Computed properties of CoNiSn4 (P4/nmm)

This crystal was modelled from CoNiSi4 (P4/nmm; itself made from NiSi2 by substitution) by replacing Si by Sn.

The geometry is from PBE (VASP, 500 eV cutoff) under symmetry constraints. Single-point runs followed with r2SCAN (VASP). Values from the machine-learned potential MACE-MPA-0 follow a separate relaxation.

Computing times, on virtual CPUs of a shared server
Method | k-points | One run
PBE (VASP) | 8×8×3 | 2.2 min on 6 CPUs
r2SCAN (VASP) | 8×8×3 | 6.6 min on 4 CPUs
MACE-MPA-0 | n/a | under 1 s on 1 CPU
One run is the wall time to compute the 12-atom cell from scratch, at fixed geometry with those k-points, plus any analysis of its bands, orbitals and charges, which differs between methods.

The density of states is a broadened average over interpolated bands, and can be 20% or more from the value at the Fermi level itself. The properties listed below are for a state with no moment on Co or Ni.

The crystal is tetragonal (P4/nmm). Its primitive cell in fractional coordinates:
a, b, c = 4.425, 4.425, 12.472 Å; α, β, γ = 90°, 90°, 90°
Sn 0 0 0.7525
Sn 0 0 0
Sn 0.5 0.5 0
Sn 0.5 0.5 0.2475
Sn 0 0 0.2475
Sn 0 0 0.5
Sn 0.5 0.5 0.5
Sn 0.5 0.5 0.7525
Co 0 0.5 0.8735
Co 0.5 0 0.1265
Ni 0.5 0 0.6243
Ni 0 0.5 0.3757

Property | Method and value
Formation energy (eV/atom) | PBE gives −0.124, MACE-MPA-0 gives −0.135
Volume per atom (Å³) | PBE gives 20.35, MACE-MPA-0 gives 20.20
Bulk modulus (GPa) | MACE-MPA-0 gives 81
Density of states within 0.4 eV of E_F (states/eV per atom) | PBE gives 0.50, r2SCAN gives 0.43

It has no band gap in PBE.

At 0 K, MACE-MPA-0 finds no imaginary vibration in a supercell of 48 atoms.